Computed properties of Pb3SiO6 (R-3)

This crystal was built from Pb3SnO6 (R-3) by replacing Sn by Si.

Method
We optimised the atoms and lattice with plane-wave r2SCAN in our DFT code, keeping the symmetry. We then ran the hybrid HSE06 (VASP) on the result. For comparison we relaxed it with PBEsol (our DFT code).

Computing times, on virtual CPUs of a shared AMD EPYC server
Method | k-points | One run
r2SCAN (our DFT code) | 5×5×5 | 30 s on 1 CPU
PBEsol (our DFT code) | 5×5×5 | 17 s on 1 CPU
TPSS (VASP) | 5×5×5 | not given
TASK (VASP) | 5×5×5 | not given
M11 (VASP) | 3×3×3 | not given
HSE06 (VASP) | 3×3×3 | not given
RPA@r2SCAN (VASP) | n/a | not given
One run is the wall time to compute the 10-atom cell from scratch, at fixed geometry with those k-points, plus any analysis of its bands, orbitals and charges, which differs between methods. The RPA's time for a cell covers about twenty starts of its program, on the primitive cell and several k-meshes, which count as one run.

Spin-orbit coupling is left out of the properties listed below, though the crystal holds Pb.

Structure
The crystal is trigonal (R-3). Its primitive cell in JSON:
{"lattice_angstrom": [[2.8433, 1.6416, -4.458], [0.0, -3.2831, -4.458], [-2.8433, 1.6416, -4.458]], "species": ["O", "O", "O", "O", "O", "O", "Si", "Pb", "Pb", "Pb"], "fractional": [[0.2874, 0.6777, 0.7756], [0.7126, 0.3223, 0.2244], [0.7756, 0.2874, 0.6777], [0.2244, 0.7126, 0.3223], [0.6777, 0.7756, 0.2874], [0.3223, 0.2244, 0.7126], [0.5, 0.5, 0.5], [0.0, 0.0, 0.0], [0.2585, 0.2585, 0.2585], [0.7415, 0.7415, 0.7415]]}

Stability
At 0 K, r2SCAN finds no imaginary vibration at the zone centre. The RPA's numerical error is about 5 meV per atom in a crystal with a clear gap and 15 in one without, or at times three times that, so it doesn't resolve smaller differences. In RPA@r2SCAN (VASP), at the r2SCAN geometry, this crystal's formation energy from the elements is −1.533 eV/atom.

Properties
Property | Method and value
Band gap (eV) | r2SCAN gives 0.71, HSE06 gives 1.18, PBEsol gives 0.48
Formation energy (eV/atom) | r2SCAN gives −1.518, PBEsol gives −1.442
Volume per atom (Å³) | r2SCAN gives 12.48, PBEsol gives 12.50
Mean static permittivity | r2SCAN gives 68.8

In r2SCAN the gap is indirect; the valence edge is mainly O p and Pb s; the conduction edge is mainly O p and Pb s. M11 typically makes a semiconductor's gap 4.2 eV too wide. The hybrid M11 in the program VASP disagrees on the band gap, giving 6.03 eV.